Relaxed structures: TaRu2In

In TaRu2In, a fraction x of the Ta atoms was replaced by Zr. Every composition used one cell of 12 atoms with 3 of these sites, and the atoms and the lattice relaxed.

TaRu2In (P4/mmm), relaxed in N12 (VASP):
{"group": "P4/mmm", "cell": {"a": 3.175, "c": 6.323}, "sites": [["In", "1d", 0.5, 0.5, 0.5], ["Ru", "2g", 0, 0, 0.233], ["Ta", "1c", 0.5, 0.5, 0]]}

TaRu2In (P4/mmm), relaxed in r2SCAN+SOC (our DFT code):
{"group": "P4/mmm", "cell": {"a": 3.183, "c": 6.347}, "sites": [["In", "1d", 0.5, 0.5, 0.5], ["Ru", "2g", 0, 0, 0.2333], ["Ta", "1c", 0.5, 0.5, 0]]}

TaRu2In (P4/mmm), relaxed in HSE12 (our DFT code):
{"group": "P4/mmm", "cell": {"a": 3.17, "c": 6.329}, "sites": [["In", "1d", 0.5, 0.5, 0.5], ["Ru", "2g", 0, 0, 0.232], ["Ta", "1c", 0.5, 0.5, 0]]}

TaRu2In (P4/mmm), relaxed in HSE06 (our DFT code):
{"group": "P4/mmm", "cell": {"a": 3.174, "c": 6.338}, "sites": [["In", "1d", 0.5, 0.5, 0.5], ["Ru", "2g", 0, 0, 0.232], ["Ta", "1c", 0.5, 0.5, 0]]}

ZrTa2Ru6In3 (Cmmm), relaxed in PBEsol (our DFT code):
{"group": "Cmmm", "cell": {"a": 4.502, "b": 13.511, "c": 6.325}, "sites": [["In", "2c", 0, 0.5, 0.5], ["In", "4j", 0, 0.1658, 0.5], ["Ru", "4k", 0, 0, 0.2404], ["Ru", "8n", 0, 0.3303, 0.2375], ["Ta", "4i", 0, 0.167, 0], ["Zr", "2b", 0, 0.5, 0]]}

ZrTa2Ru6In3 (Cmmm), relaxed in N12 (VASP):
{"group": "Cmmm", "cell": {"a": 4.509, "b": 13.529, "c": 6.348}, "sites": [["In", "2c", 0, 0.5, 0.5], ["In", "4j", 0, 0.1658, 0.5], ["Ru", "4k", 0, 0, 0.2398], ["Ru", "8n", 0, 0.3301, 0.2365], ["Ta", "4i", 0, 0.167, 0], ["Zr", "2b", 0, 0.5, 0]]}

ZrTa2Ru6In3 (Cmmm), relaxed in r2SCAN+SOC (our DFT code):
{"group": "Cmmm", "cell": {"a": 4.523, "b": 13.571, "c": 6.37}, "sites": [["In", "2c", 0, 0.5, 0.5], ["In", "4j", 0, 0.1659, 0.5], ["Ru", "4k", 0, 0, 0.2406], ["Ru", "8n", 0, 0.3301, 0.2372], ["Ta", "4i", 0, 0.167, 0], ["Zr", "2b", 0, 0.5, 0]]}

Zr2TaRu6In3 (Cmmm), relaxed in PBEsol (our DFT code):
{"group": "Cmmm", "cell": {"a": 4.529, "b": 13.593, "c": 6.342}, "sites": [["In", "2c", 0, 0.5, 0.5], ["In", "4j", 0, 0.1676, 0.5], ["Ru", "4k", 0, 0, 0.2409], ["Ru", "8n", 0, 0.3369, 0.2434], ["Ta", "2b", 0, 0.5, 0], ["Zr", "4i", 0, 0.1661, 0]]}

Zr2TaRu6In3 (Cmmm), relaxed in N12 (VASP):
{"group": "Cmmm", "cell": {"a": 4.536, "b": 13.615, "c": 6.368}, "sites": [["In", "2d", 0, 0, 0.5], ["In", "4j", 0, 0.3324, 0.5], ["Ru", "4l", 0, 0.5, 0.24], ["Ru", "8n", 0, 0.1629, 0.2431], ["Ta", "2a", 0, 0, 0], ["Zr", "4i", 0, 0.3338, 0]]}

Zr2TaRu6In3 (Cmmm), relaxed in r2SCAN+SOC (our DFT code):
{"group": "Cmmm", "cell": {"a": 4.551, "b": 13.663, "c": 6.393}, "sites": [["In", "2c", 0, 0.5, 0.5], ["In", "4j", 0, 0.1675, 0.5], ["Ru", "4k", 0, 0, 0.2409], ["Ru", "8n", 0, 0.3371, 0.2441], ["Ta", "2b", 0, 0.5, 0], ["Zr", "4i", 0, 0.166, 0]]}

Zr2TaRu6In3 (Cmmm), relaxed in HSE12 (our DFT code):
{"group": "Cmmm", "cell": {"a": 4.526, "b": 13.588, "c": 6.379}, "sites": [["In", "2c", 0, 0.5, 0.5], ["In", "4j", 0, 0.1675, 0.5], ["Ru", "4k", 0, 0, 0.2396], ["Ru", "8n", 0, 0.3369, 0.2432], ["Ta", "2b", 0, 0.5, 0], ["Zr", "4i", 0, 0.1663, 0]]}

Zr2TaRu6In3 (Cmmm), relaxed in HSE06 (our DFT code):
{"group": "Cmmm", "cell": {"a": 4.533, "b": 13.606, "c": 6.386}, "sites": [["In", "2c", 0, 0.5, 0.5], ["In", "4j", 0, 0.1675, 0.5], ["Ru", "4k", 0, 0, 0.2396], ["Ru", "8n", 0, 0.3369, 0.2431], ["Ta", "2b", 0, 0.5, 0], ["Zr", "4i", 0, 0.1662, 0]]}

ZrRu2In (Cmmm), relaxed in r2SCAN (our DFT code):
{"group": "Cmmm", "cell": {"a": 4.597, "b": 4.599, "c": 6.38}, "sites": [["In", "2c", 0, 0.5, 0.5], ["Ru", "4k", 0, 0, 0.2482], ["Zr", "2b", 0, 0.5, 0]]}

ZrRu2In (Cmmm), relaxed in PBEsol (our DFT code):
{"group": "Cmmm", "cell": {"a": 4.569, "b": 4.571, "c": 6.33}, "sites": [["In", "2c", 0, 0.5, 0.5], ["Ru", "4k", 0, 0, 0.2473], ["Zr", "2b", 0, 0.5, 0]]}

ZrRu2In (Cmmm), relaxed in N12 (VASP):
{"group": "Cmmm", "cell": {"a": 4.577, "b": 4.579, "c": 6.359}, "sites": [["In", "2c", 0, 0.5, 0.5], ["Ru", "4k", 0, 0, 0.2474], ["Zr", "2b", 0, 0.5, 0]]}

ZrRu2In (Cmmm), relaxed in r2SCAN+SOC (our DFT code):
{"group": "Cmmm", "cell": {"a": 4.598, "b": 4.599, "c": 6.377}, "sites": [["In", "2c", 0, 0.5, 0.5], ["Ru", "4k", 0, 0, 0.2481], ["Zr", "2b", 0, 0.5, 0]]}
